Relaxed structures: HfZrNbN3

Films of HfZrNbN3 with (010) faces were cut to different thicknesses. Each has the bulk's composition, and bare surfaces. Indices refer to the conventional cell of the ordered crystal (Imm2). The in-plane lattice was held at the bulk's, and all atoms relaxed.

The (010) surface of HfZrNbN3 (Imm2), 6.7 Å film, relaxed in PBE (VASP):
18
Lattice="9.6391 0 0 0 3.195 0 0 0 17.4973" pbc="T T F"
N 1.644 1.597 6.443
N 4.838 1.597 6.393
N 7.977 1.597 6.372
Hf 6.42 0 6.629
Zr 9.628 0 6.608
Nb 3.229 0 6.718
N 0.048 0 8.749
N 3.157 0 8.749
N 6.441 0 8.749
Hf 1.602 1.597 8.749
Zr 4.783 1.597 8.749
Nb 8.068 1.597 8.749
Nb 3.229 0 10.779
Hf 6.42 0 10.868
Zr 9.628 0 10.889
N 1.644 1.597 11.054
N 4.838 1.597 11.104
N 7.977 1.597 11.125
